Relaxed structures: CoSi2

Shear strain was applied to CoSi2 between [110] and [001]. The strain is the decrease of the right angle between them, in hundredths of a radian. Only the atoms relaxed in the strained cells.

CoSi2 (Fm-3m), +2.25% shear strain between [110] and [001], relaxed in PBE (Quantum ESPRESSO):
{"group": "C2/m", "cell": {"a": 6.494, "b": 3.789, "c": 3.79, "beta": 124.4}, "sites": [["Co", "2a", 0, 0, 0], ["Si", "4i", 0.2499, 0, 0.7451]]}

CoSi2 (Fm-3m), +4.5% shear strain between [110] and [001], relaxed in PBE (Quantum ESPRESSO):
{"group": "C2/m", "cell": {"a": 6.425, "b": 3.789, "c": 3.79, "beta": 123.54}, "sites": [["Co", "2a", 0, 0, 0], ["Si", "4i", 0.2499, 0, 0.7401]]}

CoSi2 (Fm-3m), +6.75% shear strain between [110] and [001], relaxed in PBE (Quantum ESPRESSO):
{"group": "C2/m", "cell": {"a": 6.355, "b": 3.789, "c": 3.792, "beta": 122.67}, "sites": [["Co", "2a", 0, 0, 0], ["Si", "4i", 0.2499, 0.5, 0.2646]]}
